Relaxed structures: CsRbSnBr6

One point defect at a time was put into CsRbSnBr6: Rb vacancy; Sn vacancy; Rb-on-Cs antisite. The perfect cell has 36 atoms. Its lattice was held, and the atoms relaxed.

A neutral Rb vacancy in CsRbSnBr6 (F-43m), 36-atom cell, spin-polarized, relaxed in PBEsol (VASP):
{"group": "P-43m", "cell": {"a": 10.717}, "sites": [["Br", "12i", 0.004, 0.2478, 0.7522], ["Br", "12i", 0.245, 0.245, 0.5072], ["Cs", "1a", 0, 0, 0], ["Cs", "3c", 0, 0.5, 0.5], ["Rb", "3d", 0, 0, 0.5], ["Sn", "4e", 0.2499, 0.2499, 0.7501]]}

A neutral Sn vacancy in CsRbSnBr6 (F-43m), 36-atom cell, relaxed in PBEsol (VASP):
35
Lattice="6.1877 -4.3754 -7.5783 -6.1877 -8.7507 0 -6.1877 4.3754 -7.5783" pbc="T T T"
Rb -4.49 -6.321 -11.661
Cs -1.592 -2.231 -11.532
Br -1.54 -8.72 -11.358
Sn -0.002 -6.544 -11.358
Br 1.543 -4.359 -11.358
Br -1.577 -5.434 -9.553
Br -4.617 -3.28 -9.552
Br -7.677 -7.675 -9.464
Br 1.48 -7.534 -9.479
Br -7.614 -1.098 -9.479
Br -4.682 -9.801 -9.438
Br 4.429 -3.342 -8.73
Br -4.637 3.062 -8.706
Br 1.626 -10.805 -7.569
Sn -6.181 -8.719 -7.569
Cs -1.486 -8.595 -7.568
Br 4.386 -6.901 -7.569
Br -4.677 -6.593 -7.569
Rb 1.258 -4.511 -7.575
Cs -7.629 -4.252 -7.569
Br -1.507 -2.109 -7.569
Rb -4.693 -0.303 -7.563
Br 4.412 -3.337 -6.432
Br -4.648 3.077 -6.407
Br -4.697 -9.782 -5.674
Br -7.701 -7.666 -5.699
Br 1.482 -7.53 -5.659
Br -7.617 -1.102 -5.658
Br -1.574 -5.432 -5.585
Br -4.618 -3.284 -5.585
Br -1.538 -8.716 -3.78
Sn 0.001 -6.54 -3.78
Br 1.546 -4.354 -3.78
Cs -1.593 -2.23 -3.606
Rb -4.484 -6.325 -3.477

A neutral Rb-on-Cs antisite in CsRbSnBr6 (F-43m), 36-atom cell, relaxed in PBEsol (VASP):
{"group": "P-43m", "cell": {"a": 10.717}, "sites": [["Br", "12i", 0.0047, 0.2483, 0.7517], ["Br", "12i", 0.2492, 0.2492, 0.5063], ["Cs", "3c", 0, 0.5, 0.5], ["Rb", "1a", 0, 0, 0], ["Rb", "1b", 0.5, 0.5, 0.5], ["Rb", "3d", 0, 0, 0.5], ["Sn", "4e", 0.2491, 0.2491, 0.7509]]}
